Relaxed structures: Ag3O4

The outermost plane of O on both faces of a (010) film of Ag3O4 was replaced by C, N or S. The film has 14 atoms in its cell. They relaxed, at the in-plane lattice that an earlier step gave it.

A (010) film of Ag3O4, about 9 Å thick, relaxed in PBEsol (VASP):
14
Lattice="5.6339 -0.0008 0 -0.9121 3.4972 0 0 0 21.0999" pbc="T T F"
O 4.088 1.718 6.643
Ag 2.41 2.669 7.073
O 0.638 3.433 7.846
Ag 5.144 1.765 8.31
O 4.135 0.161 8.931
Ag 2.351 0.796 9.568
O 0.577 1.696 10.024
O 3.394 1.695 11.076
Ag 5.168 0.795 11.532
O 1.318 0.162 12.169
Ag 2.327 1.765 12.79
O 3.455 3.433 13.254
Ag -0.407 2.67 14.026
O 1.271 1.718 14.457

A (010) film of Ag3O4, about 9 Å thick, relaxed in LDA (CP2K):
14
Lattice="5.6339 -0.0008 0 -0.9121 3.4972 0 0 0 21.0999" pbc="T T F"
O 4.046 1.686 6.697
Ag 2.389 2.66 7.136
O 0.627 3.454 7.873
Ag 5.145 1.769 8.335
O 4.163 0.146 8.971
Ag 2.368 0.798 9.586
O 0.605 1.724 10.031
O 3.422 1.724 11.069
Ag 5.185 0.798 11.514
O 1.346 0.146 12.129
Ag 2.328 1.769 12.765
O 3.444 3.454 13.227
Ag -0.428 2.66 13.964
O 1.23 1.686 14.403

A (010) film of Ag3O4, about 9 Å thick, with C for the outermost O, relaxed in PBEsol (VASP):
14
Lattice="5.6339 -0.0008 0 -0.9121 3.4972 0 0 0 20.8453" pbc="T T F"
O 4.529 1.52 5.04
C 3.616 1.65 5.724
Ag 2.137 2.01 6.946
O 0.541 3.092 7.663
Ag 4.878 2.251 9.038
Ag 2.674 0.344 9.172
O 0.967 1.371 10.296
O 3.784 1.37 10.549
Ag 5.491 0.344 11.674
Ag 2.061 2.251 11.807
O 3.358 3.092 13.182
Ag 4.954 2.009 13.899
C 0.799 1.65 15.121
O 1.712 1.52 15.805

A (010) film of Ag3O4, about 9 Å thick, with C for the outermost O, relaxed in LDA (CP2K):
14
Lattice="5.6339 -0.0008 0 -0.9121 3.4972 0 0 0 20.8453" pbc="T T F"
O 4.683 1.464 5.441
C 3.7 1.634 5.995
Ag 2.111 1.98 7.083
O 0.502 3.118 7.709
Ag 4.794 2.303 9.059
Ag 2.637 0.329 9.244
O 0.916 1.41 10.248
O 3.733 1.409 10.597
Ag 5.454 0.329 11.602
Ag 1.977 2.303 11.787
O 3.319 3.117 13.137
Ag 4.928 1.98 13.763
C 0.883 1.634 14.851
O 1.866 1.465 15.404

A (010) film of Ag3O4, about 9 Å thick, with N for the outermost O, relaxed in PBEsol (VASP):
14
Lattice="5.6339 -0.0008 0 -0.9121 3.4972 0 0 0 20.8453" pbc="T T F"
N 3.9 1.635 6.578
Ag 2.614 3.119 6.676
O 0.626 3.379 7.735
Ag 5.13 1.727 8.208
O 4.134 0.089 8.85
Ag 2.348 0.695 9.431
O 0.591 1.594 9.914
O 3.408 1.594 10.931
Ag 5.165 0.694 11.414
O 1.317 0.089 11.995
Ag 2.313 1.727 12.637
O 3.443 3.379 13.111
Ag -0.203 3.12 14.169
N 1.083 1.635 14.267

A (010) film of Ag3O4, about 9 Å thick, with N for the outermost O, relaxed in LDA (CP2K):
14
Lattice="5.6339 -0.0008 0 -0.9121 3.4972 0 0 0 20.8453" pbc="T T F"
N 3.877 1.62 6.629
Ag 2.587 3.101 6.734
O 0.612 3.395 7.763
Ag 5.135 1.726 8.231
O 4.154 0.072 8.876
Ag 2.362 0.697 9.452
O 0.616 1.626 9.924
O 3.433 1.625 10.921
Ag 5.179 0.697 11.393
O 1.337 0.073 11.969
Ag 2.318 1.727 12.614
O 3.429 3.394 13.083
Ag -0.23 3.101 14.111
N 1.06 1.621 14.216

A (010) film of Ag3O4, about 9 Å thick, with S for the outermost O, relaxed in PBEsol (VASP):
14
Lattice="5.6339 -0.0008 0 -0.9121 3.4972 0 0 0 20.8453" pbc="T T F"
S 4.145 1.582 6.084
Ag 2.327 2.827 6.678
O 0.595 3.458 7.745
Ag 5.157 1.762 8.193
O 4.145 0.148 8.801
Ag 2.372 0.781 9.428
O 0.601 1.679 9.931
O 3.418 1.679 10.915
Ag 5.189 0.781 11.418
O 1.328 0.148 12.045
Ag 2.34 1.762 12.652
O 3.411 3.458 13.1
Ag -0.49 2.827 14.168
S 1.328 1.583 14.762

A (010) film of Ag3O4, about 9 Å thick, with S for the outermost O, relaxed in LDA (CP2K):
14
Lattice="5.6339 -0.0008 0 -0.9121 3.4972 0 0 0 20.8453" pbc="T T F"
S 4.117 1.543 6.132
Ag 2.303 2.769 6.77
O 0.587 3.483 7.768
Ag 5.157 1.775 8.215
O 4.167 0.145 8.833
Ag 2.385 0.798 9.447
O 0.626 1.725 9.938
O 3.443 1.725 10.908
Ag 5.202 0.797 11.398
O 1.35 0.145 12.012
Ag 2.34 1.775 12.63
O 3.404 3.482 13.077
Ag -0.514 2.769 14.075
S 1.3 1.544 14.713
